Relaxed structures: SiGe5N8

In SiGe5N8, one N atom in 16 (site 5 of 8) was replaced by C or O. All runs used one cell of 28 atoms, in which the atoms and the lattice relaxed.

SiGe5N8 (Pm), relaxed in PBE (Quantum ESPRESSO):
{"group": "Pm", "cell": {"a": 8.021, "b": 3.075, "c": 8.036, "beta": 119.89}, "sites": [["Ge", "1a", 0.4083, 0, 0.1731], ["Ge", "1a", 0.8279, 0, 0.237], ["Ge", "1b", 0.1663, 0.5, 0.7637], ["Ge", "1b", 0.2345, 0.5, 0.4066], ["Ge", "1b", 0.5979, 0.5, 0.8254], ["N", "1a", 0.0169, 0, 0.6972], ["N", "1a", 0.3003, 0, 0.3288], ["N", "1a", 0.6698, 0, 0.3428], ["N", "1a", 0.6744, 0, 0.9718], ["N", "1b", 0.3325, 0.5, 0.0274], ["N", "1b", 0.3334, 0.5, 0.6676], ["N", "1b", 0.701, 0.5, 0.66], ["N", "1b", 0.9719, 0.5, 0.3069], ["Si", "1a", 0.7652, 0, 0.5916]]}

C substituting for N (site 5 of 8) in SiGe5N8 (Pm), 1 in 16, spin-polarized, relaxed in PBE (Quantum ESPRESSO):
28
Lattice="0 0 6.1799 4.0068 6.9475 0 -4.0645 6.981 0" pbc="T T T"
N -1.154 2.227 0.772
C 2.592 4.875 0.772
N -1.546 6.758 0.772
Si 1.412 8.158 0.772
Ge -1.722 8.593 0.772
N 0.021 9.205 0.772
Ge 0.249 11.031 0.772
Ge -0.291 2.809 2.319
N -0.025 4.641 2.337
Ge 1.674 5.393 2.345
Ge -1.476 5.767 2.323
N 1.414 7.262 2.327
N -2.612 9.115 2.312
N 1.099 11.56 2.324
N -1.149 2.223 3.862
N 2.588 4.911 3.862
N -1.546 6.775 3.862
Si 1.399 8.19 3.862
Ge -1.726 8.613 3.862
N 0.007 9.253 3.862
Ge 0.201 11.095 3.862
Ge -0.291 2.809 5.406
N -0.025 4.641 5.388
Ge 1.674 5.393 5.38
Ge -1.476 5.767 5.402
N 1.414 7.262 5.398
N -2.612 9.115 5.413
N 1.099 11.56 5.401

O substituting for N (site 5 of 8) in SiGe5N8 (Pm), 1 in 16, spin-polarized, relaxed in PBE (Quantum ESPRESSO):
28
Lattice="0 0 6.1847 4.0271 6.9799 0 -4.0645 7.0015 0" pbc="T T T"
N -1.174 2.254 0.773
O 2.652 4.877 0.773
N -1.534 6.781 0.773
Si 1.424 8.195 0.773
Ge -1.727 8.617 0.773
N 0.021 9.236 0.773
Ge 0.317 11.051 0.773
Ge -0.29 2.815 2.321
N -0.02 4.653 2.326
Ge 1.673 5.418 2.344
Ge -1.471 5.791 2.327
N 1.441 7.299 2.326
N -2.615 9.134 2.314
N 1.103 11.629 2.328
N -1.153 2.236 3.865
N 2.597 4.92 3.865
N -1.523 6.805 3.865
Si 1.421 8.229 3.865
Ge -1.72 8.645 3.865
N 0.02 9.287 3.865
Ge 0.214 11.128 3.865
Ge -0.29 2.815 5.41
N -0.02 4.653 5.405
Ge 1.673 5.418 5.387
Ge -1.471 5.791 5.404
N 1.441 7.299 5.405
N -2.615 9.134 5.417
N 1.103 11.629 5.403
